Relaxed structures: CBrN

Hydrostatic pressure was applied to CBrN. The atoms and the lattice relaxed at each pressure.

CBrN (Pmmn), relaxed in PBEsol+D3(BJ) (VASP):
{"group": "Pmmn", "origin": 2, "cell": {"a": 3.927, "b": 5.603, "c": 5.601}, "sites": [["Br", "2a", 0.25, 0.25, 0.3627], ["C", "2a", 0.25, 0.25, 0.0441], ["N", "2a", 0.25, 0.25, 0.8353]]}

CBrN (Pmmn), relaxed in r2SCAN+rVV10 (VASP) (doubtful: it relaxed to a cell whose proportions differ from the given one's by over 8%):
{"group": "Pmmn", "origin": 2, "cell": {"a": 3.935, "b": 5.596, "c": 5.745}, "sites": [["Br", "2a", 0.25, 0.25, 0.3556], ["C", "2a", 0.25, 0.25, 0.0461], ["N", "2a", 0.25, 0.25, 0.8434]]}

CBrN (Pmmn), relaxed in LDA (SIESTA) (doubtful: it relaxed to a cell whose proportions differ from the given one's by over 8%):
{"group": "Pmmn", "origin": 2, "cell": {"a": 3.656, "b": 5.264, "c": 5.538}, "sites": [["Br", "2a", 0.25, 0.25, 0.3625], ["C", "2a", 0.25, 0.25, 0.039], ["N", "2a", 0.25, 0.25, 0.8242]]}

CBrN (Pmmn), at 2 GPa, relaxed in HSE06+D3 (VASP):
{"group": "Pmmn", "origin": 2, "cell": {"a": 3.763, "b": 5.563, "c": 5.653}, "sites": [["Br", "2a", 0.25, 0.25, 0.3585], ["C", "2a", 0.25, 0.25, 0.0452], ["N", "2a", 0.25, 0.25, 0.8407]]}

CBrN (Pmmn), at 2 GPa, relaxed in rVV10 (our DFT code):
{"group": "Pmmn", "origin": 2, "cell": {"a": 3.706, "b": 5.377, "c": 5.659}, "sites": [["Br", "2a", 0.25, 0.25, 0.3595], ["C", "2a", 0.25, 0.25, 0.0415], ["N", "2a", 0.25, 0.25, 0.8353]]}

CBrN (Pmmn), at 2 GPa, relaxed in r2SCAN+D3(BJ) (our DFT code):
{"group": "Pmmn", "origin": 2, "cell": {"a": 3.72, "b": 5.349, "c": 5.678}, "sites": [["Br", "2a", 0.25, 0.25, 0.3562], ["C", "2a", 0.25, 0.25, 0.0441], ["N", "2a", 0.25, 0.25, 0.8402]]}

CBrN (Pmmn), at 2 GPa, relaxed in r2SCAN+rVV10 (VASP):
{"group": "Pmmn", "origin": 2, "cell": {"a": 3.69, "b": 5.31, "c": 5.67}, "sites": [["Br", "2a", 0.25, 0.25, 0.357], ["C", "2a", 0.25, 0.25, 0.0443], ["N", "2a", 0.25, 0.25, 0.8391]]}

CBrN (Pmmn), at 2 GPa, relaxed in LDA (SIESTA):
{"group": "Pmmn", "origin": 2, "cell": {"a": 3.539, "b": 5.073, "c": 5.507}, "sites": [["Br", "2a", 0.25, 0.25, 0.3626], ["C", "2a", 0.25, 0.25, 0.0382], ["N", "2a", 0.25, 0.25, 0.8223]]}

CBrN (Pmmn), at 4 GPa, relaxed in HSE06+D3 (VASP):
{"group": "Pmmn", "origin": 2, "cell": {"a": 3.62, "b": 5.318, "c": 5.601}, "sites": [["Br", "2a", 0.25, 0.25, 0.3602], ["C", "2a", 0.25, 0.25, 0.0448], ["N", "2a", 0.25, 0.25, 0.8385]]}

CBrN (Pmmn), at 4 GPa, relaxed in rVV10 (our DFT code):
{"group": "Pmmn", "origin": 2, "cell": {"a": 3.588, "b": 5.205, "c": 5.616}, "sites": [["Br", "2a", 0.25, 0.25, 0.3601], ["C", "2a", 0.25, 0.25, 0.0406], ["N", "2a", 0.25, 0.25, 0.8329]]}

CBrN (Pmmn), at 4 GPa, relaxed in r2SCAN+D3(BJ) (our DFT code):
{"group": "Pmmn", "origin": 2, "cell": {"a": 3.59, "b": 5.173, "c": 5.626}, "sites": [["Br", "2a", 0.25, 0.25, 0.3575], ["C", "2a", 0.25, 0.25, 0.0433], ["N", "2a", 0.25, 0.25, 0.8377]]}

CBrN (Pmmn), at 4 GPa, relaxed in r2SCAN+rVV10 (VASP):
{"group": "Pmmn", "origin": 2, "cell": {"a": 3.57, "b": 5.149, "c": 5.619}, "sites": [["Br", "2a", 0.25, 0.25, 0.3581], ["C", "2a", 0.25, 0.25, 0.0434], ["N", "2a", 0.25, 0.25, 0.8364]]}

CBrN (Pmmn), at 4 GPa, relaxed in LDA (SIESTA):
{"group": "Pmmn", "origin": 2, "cell": {"a": 3.456, "b": 4.951, "c": 5.48}, "sites": [["Br", "2a", 0.25, 0.25, 0.3634], ["C", "2a", 0.25, 0.25, 0.0381], ["N", "2a", 0.25, 0.25, 0.8213]]}

CBrN (Pmmn), at 6 GPa, relaxed in HSE06+D3 (VASP):
{"group": "Pmmn", "origin": 2, "cell": {"a": 3.526, "b": 5.159, "c": 5.56}, "sites": [["Br", "2a", 0.25, 0.25, 0.3613], ["C", "2a", 0.25, 0.25, 0.0442], ["N", "2a", 0.25, 0.25, 0.8365]]}

CBrN (Pmmn), at 6 GPa, relaxed in rVV10 (our DFT code):
{"group": "Pmmn", "origin": 2, "cell": {"a": 3.507, "b": 5.084, "c": 5.582}, "sites": [["Br", "2a", 0.25, 0.25, 0.3607], ["C", "2a", 0.25, 0.25, 0.04], ["N", "2a", 0.25, 0.25, 0.8312]]}

CBrN (Pmmn), at 6 GPa, relaxed in r2SCAN+D3(BJ) (our DFT code):
{"group": "Pmmn", "origin": 2, "cell": {"a": 3.503, "b": 5.05, "c": 5.587}, "sites": [["Br", "2a", 0.25, 0.25, 0.3585], ["C", "2a", 0.25, 0.25, 0.0428], ["N", "2a", 0.25, 0.25, 0.8358]]}

CBrN (Pmmn), at 6 GPa, relaxed in r2SCAN+rVV10 (VASP):
{"group": "Pmmn", "origin": 2, "cell": {"a": 3.489, "b": 5.034, "c": 5.579}, "sites": [["Br", "2a", 0.25, 0.25, 0.359], ["C", "2a", 0.25, 0.25, 0.0427], ["N", "2a", 0.25, 0.25, 0.8343]]}

CBrN (Pmmn), at 6 GPa, relaxed in LDA (SIESTA):
{"group": "Pmmn", "origin": 2, "cell": {"a": 3.393, "b": 4.858, "c": 5.458}, "sites": [["Br", "2a", 0.25, 0.25, 0.364], ["C", "2a", 0.25, 0.25, 0.0381], ["N", "2a", 0.25, 0.25, 0.8205]]}

CBrN (Pmmn), at 8 GPa, relaxed in HSE06+D3 (VASP):
{"group": "Pmmn", "origin": 2, "cell": {"a": 3.457, "b": 5.034, "c": 5.527}, "sites": [["Br", "2a", 0.25, 0.25, 0.362], ["C", "2a", 0.25, 0.25, 0.0438], ["N", "2a", 0.25, 0.25, 0.8349]]}

CBrN (Pmmn), at 8 GPa, relaxed in rVV10 (our DFT code):
{"group": "Pmmn", "origin": 2, "cell": {"a": 3.445, "b": 4.988, "c": 5.552}, "sites": [["Br", "2a", 0.25, 0.25, 0.3612], ["C", "2a", 0.25, 0.25, 0.0396], ["N", "2a", 0.25, 0.25, 0.8297]]}

CBrN (Pmmn), at 8 GPa, relaxed in r2SCAN+D3(BJ) (our DFT code):
{"group": "Pmmn", "origin": 2, "cell": {"a": 3.437, "b": 4.954, "c": 5.553}, "sites": [["Br", "2a", 0.25, 0.25, 0.3593], ["C", "2a", 0.25, 0.25, 0.0424], ["N", "2a", 0.25, 0.25, 0.8343]]}

CBrN (Pmmn), at 8 GPa, relaxed in PBEsol+D3(BJ) (VASP):
{"group": "Pmmn", "origin": 2, "cell": {"a": 3.377, "b": 4.848, "c": 5.456}, "sites": [["Br", "2a", 0.25, 0.25, 0.3644], ["C", "2a", 0.25, 0.25, 0.0407], ["N", "2a", 0.25, 0.25, 0.8267]]}

CBrN (Pmmn), at 8 GPa, relaxed in r2SCAN+rVV10 (VASP):
{"group": "Pmmn", "origin": 2, "cell": {"a": 3.426, "b": 4.942, "c": 5.545}, "sites": [["Br", "2a", 0.25, 0.25, 0.3598], ["C", "2a", 0.25, 0.25, 0.0421], ["N", "2a", 0.25, 0.25, 0.8326]]}

CBrN (Pmmn), at 8 GPa, relaxed in LDA (SIESTA):
{"group": "Pmmn", "origin": 2, "cell": {"a": 3.342, "b": 4.782, "c": 5.437}, "sites": [["Br", "2a", 0.25, 0.25, 0.3647], ["C", "2a", 0.25, 0.25, 0.0381], ["N", "2a", 0.25, 0.25, 0.8198]]}
